Relaxed structures: GaBNP

Hydrostatic pressure was applied to GaBNP. The atoms and the lattice relaxed at each pressure.

GaBNP (P3m1), relaxed in vdW-DF-cx (VASP):
{"group": "P3m1", "cell": {"a": 3.187, "c": 5.365}, "sites": [["B", "1a", 0, 0, 0.4586], ["Ga", "1b", "1/3", "2/3", 0.0327], ["N", "1a", 0, 0, 0.1632], ["P", "1b", "1/3", "2/3", 0.5955]]}

GaBNP (P3m1), relaxed in r2SCAN-L (VASP):
{"group": "P3m1", "cell": {"a": 3.194, "c": 5.364}, "sites": [["B", "1a", 0, 0, 0.4587], ["Ga", "1b", "1/3", "2/3", 0.0332], ["N", "1a", 0, 0, 0.1632], ["P", "1b", "1/3", "2/3", 0.5949]]}

GaBNP (P3m1), relaxed in r2SCAN+D3(BJ) (GPAW):
{"group": "P3m1", "cell": {"a": 3.192, "c": 5.36}, "sites": [["B", "1a", 0, 0, 0.4581], ["Ga", "1b", "1/3", "2/3", 0.0327], ["N", "1a", 0, 0, 0.1648], ["P", "1b", "1/3", "2/3", 0.5944]]}

GaBNP (P3m1), at 2 GPa, relaxed in vdW-DF-cx (VASP):
{"group": "P3m1", "cell": {"a": 3.174, "c": 5.346}, "sites": [["B", "1a", 0, 0, 0.4588], ["Ga", "1b", "1/3", "2/3", 0.0323], ["N", "1a", 0, 0, 0.1631], ["P", "1b", "1/3", "2/3", 0.5958]]}

GaBNP (P3m1), at 2 GPa, relaxed in r2SCAN-L (VASP):
{"group": "P3m1", "cell": {"a": 3.181, "c": 5.345}, "sites": [["B", "1a", 0, 0, 0.459], ["Ga", "1b", "1/3", "2/3", 0.0327], ["N", "1a", 0, 0, 0.1631], ["P", "1b", "1/3", "2/3", 0.5952]]}

GaBNP (P3m1), at 2 GPa, relaxed in r2SCAN+D3(BJ) (GPAW):
{"group": "P3m1", "cell": {"a": 3.18, "c": 5.343}, "sites": [["B", "1a", 0, 0, 0.4583], ["Ga", "1b", "1/3", "2/3", 0.0323], ["N", "1a", 0, 0, 0.1648], ["P", "1b", "1/3", "2/3", 0.5946]]}

GaBNP (P3m1), at 4 GPa, relaxed in vdW-DF-cx (VASP):
{"group": "P3m1", "cell": {"a": 3.161, "c": 5.328}, "sites": [["B", "1a", 0, 0, 0.459], ["Ga", "1b", "1/3", "2/3", 0.032], ["N", "1a", 0, 0, 0.163], ["P", "1b", "1/3", "2/3", 0.596]]}

GaBNP (P3m1), at 4 GPa, relaxed in r2SCAN-L (VASP):
{"group": "P3m1", "cell": {"a": 3.169, "c": 5.327}, "sites": [["B", "1a", 0, 0, 0.4592], ["Ga", "1b", "1/3", "2/3", 0.0322], ["N", "1a", 0, 0, 0.1631], ["P", "1b", "1/3", "2/3", 0.5955]]}

GaBNP (P3m1), at 4 GPa, relaxed in r2SCAN+D3(BJ) (GPAW):
{"group": "P3m1", "cell": {"a": 3.168, "c": 5.327}, "sites": [["B", "1a", 0, 0, 0.4585], ["Ga", "1b", "1/3", "2/3", 0.0319], ["N", "1a", 0, 0, 0.1648], ["P", "1b", "1/3", "2/3", 0.5948]]}

GaBNP (P3m1), at 6 GPa, relaxed in r2SCAN (VASP):
{"group": "P3m1", "cell": {"a": 3.153, "c": 5.308}, "sites": [["B", "1a", 0, 0, 0.4593], ["Ga", "1b", "1/3", "2/3", 0.032], ["N", "1a", 0, 0, 0.1629], ["P", "1b", "1/3", "2/3", 0.5959]]}

GaBNP (P3m1), at 6 GPa, relaxed in PBEsol (Quantum ESPRESSO):
{"group": "P3m1", "cell": {"a": 3.142, "c": 5.298}, "sites": [["B", "1a", 0, 0, 0.4588], ["Ga", "1b", "1/3", "2/3", 0.0317], ["N", "1a", 0, 0, 0.1635], ["P", "1b", "1/3", "2/3", 0.5959]]}

GaBNP (P3m1), at 6 GPa, relaxed in vdW-DF-cx (VASP):
{"group": "P3m1", "cell": {"a": 3.149, "c": 5.311}, "sites": [["B", "1a", 0, 0, 0.4591], ["Ga", "1b", "1/3", "2/3", 0.0317], ["N", "1a", 0, 0, 0.1629], ["P", "1b", "1/3", "2/3", 0.5963]]}

GaBNP (P3m1), at 6 GPa, relaxed in r2SCAN-L (VASP):
{"group": "P3m1", "cell": {"a": 3.157, "c": 5.309}, "sites": [["B", "1a", 0, 0, 0.4594], ["Ga", "1b", "1/3", "2/3", 0.0318], ["N", "1a", 0, 0, 0.163], ["P", "1b", "1/3", "2/3", 0.5957]]}

GaBNP (P3m1), at 6 GPa, relaxed in r2SCAN+D3(BJ) (GPAW):
{"group": "P3m1", "cell": {"a": 3.157, "c": 5.311}, "sites": [["B", "1a", 0, 0, 0.4587], ["Ga", "1b", "1/3", "2/3", 0.0315], ["N", "1a", 0, 0, 0.1649], ["P", "1b", "1/3", "2/3", 0.5949]]}
